BaSrYVO6 (I-4)

This crystal was modelled from Ba2YTaO6 (I4/m) by replacing 50% of the Ba by Sr in an ordered pattern, then replacing Ta by V.

We optimised the atoms and lattice with plane-wave HSE06 in VASP, keeping the symmetry. We then ran local-orbital LDA+U (SIESTA; U = 3 eV on V 3d) on the result. For comparison we relaxed it with r2SCAN (VASP) and the machine-learned potential PET-OMAD-S.

Computing times, on virtual CPUs of a shared Intel Xeon server
Method | k-points | One run
HSE06 (VASP) | 3×3×3 | not given
r2SCAN (VASP) | 6×6×6 | not given
LDA+U (SIESTA) | 6×6×6 | 3.2 min on 4 CPUs
M11-L (VASP) | 6×6×6 | not given
LAK (VASP) | 6×6×6 | not given
DD-PBE0 (VASP) | 3×3×3 | not given
HSE06+BSE (VASP) | 5×5×5 | not given
PET-OMAD-S | n/a | under 1 s on 1 CPU
One run is the wall time to compute the 10-atom cell from scratch, at fixed geometry with those k-points, plus any analysis of its bands, orbitals and charges, which differs between methods. One run of DD-PBE0 (VASP) leaves out the run for its permittivity. Semilocal runs correct the energies, forces and stresses of HSE06 (VASP) for a coarse k-mesh, and a single run's time leaves them out. The time of a method with +BSE in its name includes its semilocal bands and screening, but not the run whose gap it borrows.

The HSE06 k-mesh is coarse, which can put its gap about 0.05 eV off.

The crystal is tetragonal (I-4). Its primitive cell in extended XYZ format, in Å:
10
Lattice="-2.8706 2.8706 4.1036 2.8706 -2.8706 4.1036 2.8706 2.8706 -4.1036" pbc="T T T"
O 0 0 2.218
O 0 0 5.989
O 1.375 1.743 0.07
O 1.496 1.127 4.173
O 3.998 1.375 -0.07
O -1.127 1.496 4.034
Y 0 0 0
Sr 0 2.871 2.052
Ba 2.871 0 2.052
V 0 0 4.104

Band gap (eV): HSE06 gives 2.99, r2SCAN gives 1.90, LDA+U gives 1.78
Formation energy (eV/atom): HSE06 gives −3.040, r2SCAN gives −3.237
Volume per atom (Å³): HSE06 gives 13.53, r2SCAN gives 13.67, PET-OMAD-S gives 13.41

Excitons were added by the Bethe-Salpeter equation (HSE06+BSE, in VASP), on r2SCAN bands moved rigidly to the gap of HSE06. In tests, such excitons' binding energies lay 10 to 90% above those of published calculations. The ions are held still. In a polar crystal their screening weakens the real binding, at times severalfold if it is well under 1 eV. In HSE06+BSE, the lowest direct exciton's binding energy is 0.85 eV. The binding energy counts from the smallest direct gap, and that exciton is dark or weak.

At 0 K, PET-OMAD-S finds a vibration that is very soft or unstable.